Computed properties of NaPSeTe (P3m1)

NaPSeTe was built from NaSbSeTe (P3m1; itself made from MgSe by substitution) by replacing Sb by As, then replacing As by P.

Method
The geometry is from PBEsol (VASP, 450 eV cutoff) under symmetry constraints. Single-point runs followed with the hybrid HSE06@PBE (GPAW). Values from the machine-learned potential PET-OMAD-S+D3(BJ) follow a separate relaxation.

Computing times, on virtual CPUs of a shared server
Method | k-points | One run
PBEsol (VASP) | 8×8×4 | not given
revTPSS (VASP) | 8×8×4 | not given
HSE06@PBE (GPAW) | 4×4×3 | 32 s on 2 CPUs
PET-OMAD-S+D3(BJ) | n/a | under 1 s on 1 CPU
One run is the wall time to compute the 4-atom cell from scratch, at fixed geometry with those k-points, plus any analysis of its bands, orbitals and charges, which differs between methods.

A machine-learned potential finds that this structure, once disturbed, distorts and gains at least 177 meV per atom. Spin-orbit coupling is left out of the properties listed below, though the crystal holds Te. The formation energy's elemental references include orthorhombic P.

Structure
The crystal is trigonal, P3m1 (No. 156), with a = 4.451 Å, c = 7.215 Å. Its sites are Na 1a (0, 0, 0.024); Se 1a (0, 0, 0.422); P 1b (1/3, 2/3, 0.486); Te 1b (1/3, 2/3, 0.817). Na has 1 Se at 2.87 and 3 Te at 2.97 Å.

Stability
At 0 K, PBEsol finds a vibration that is very soft or unstable.

Properties
Method | Band gap (eV) | Formation energy (eV/atom) | Volume per atom (Å³) | Highest TO phonon at Γ (cm⁻¹)
PBEsol | 0.13 | −0.090 | 30.95 | 382
HSE06@PBE | 0.29 | n/a | n/a | n/a
PET-OMAD-S+D3(BJ) | n/a | −0.005 | 29.41 | 368